Relaxed structures: Ag

One point defect at a time was put into pure Ag: Ag vacancy (site 1 of 2); Ag vacancy (site 2 of 2); Ag interstitial. The perfect cell has 36 atoms. Its lattice was held, and the atoms relaxed.

A neutral Ag vacancy (site 1 of 2) in Ag (P63/mmc), 36-atom cell, relaxed in PBEsol (VASP):
{"group": "P-3m1", "cell": {"a": 8.558, "c": 9.442}, "sites": [["Ag", "1b", 0, 0, 0.5], ["Ag", "2d", "1/3", "2/3", 0.4997], ["Ag", "2d", "1/3", "2/3", 0.999], ["Ag", "6g", 0, 0.3294, 0], ["Ag", "6h", 0, 0.3339, 0.5], ["Ag", "6i", 0.1104, 0.2208, 0.2483], ["Ag", "6i", 0.1107, 0.5553, 0.2484], ["Ag", "6i", 0.2216, 0.4432, 0.7497]]}

A neutral Ag vacancy (site 2 of 2) in Ag (P63/mmc), 36-atom cell, relaxed in PBEsol (VASP):
{"group": "P-6m2", "cell": {"a": 8.558, "c": 9.442}, "sites": [["Ag", "1c", "1/3", "2/3", 0], ["Ag", "1e", "2/3", "1/3", 0], ["Ag", "3k", 0.1109, 0.5554, 0.5], ["Ag", "3k", 0.1109, 0.2218, 0.5], ["Ag", "3k", 0.4451, 0.2225, 0.5], ["Ag", "6l", 0.3298, 0, 0], ["Ag", "6n", 0.2206, 0.1103, 0.2478], ["Ag", "6n", 0.2216, 0.4432, 0.2498], ["Ag", "6n", 0.5553, 0.1106, 0.249]]}
